Crystal record: Sc5N4P (R-3m)

The starting structure is that of ScN (Fm-3m), with 1/5 of the N replaced by P in one ordered arrangement.

PBE: plane-wave DFT, gave the structure
MACE-MPA-0: machine-learned potential, relaxed for itself

Computing times, on virtual CPUs of a shared Intel Xeon (Granite Rapids) server
Method | k-points | One run
PBE | 10×10×10 | 2 min on 1 CPU
r2SCAN | 10×10×10 | 2.5 min on 1 CPU
MACE-MPA-0 | n/a | under 1 s on 1 CPU
One run is the wall time to compute the 10-atom cell from scratch, at fixed geometry with those k-points, plus any analysis of its bands, orbitals and charges, which differs between methods.

The density of states is a broadened average over interpolated bands, and can be 20% or more from the value at the Fermi level itself. The formation energy's elemental references include orthorhombic P.

The crystal is trigonal (R-3m). Its primitive cell in extended XYZ format, in Å:
10
Lattice="0.374 -2.7832 -1.6213 -0.374 2.7832 -1.6213 13.6842 2.7834 1.6213" pbc="T T T"
N 3.893 0.523 0
N 1.172 1.102 -1.621
N 12.512 1.681 0
N 9.791 2.26 -1.621
P 6.655 2.783 0
Sc 4.926 1.606 -1.621
Sc 2.646 -0.589 -1.621
Sc 0 0 0
Sc 11.038 3.372 0
Sc 8.759 1.177 0

Property | PBE | MACE-MPA-0
Formation energy (eV/atom) | −1.743 | −1.789
Volume per atom (Å³) | 12.69 | 12.70
Bulk modulus (GPa) | 169 | 163
Density of states at E_F (states/eV per atom) | 0.17 | n/a
Shear modulus (GPa) | 111 | 116
Highest phonon at Γ (cm⁻¹) | 589 | 591

It has no band gap in PBE, and the states at the Fermi level are mainly Sc d and P p.

At 0 K, PBE finds no imaginary vibration at the zone centre.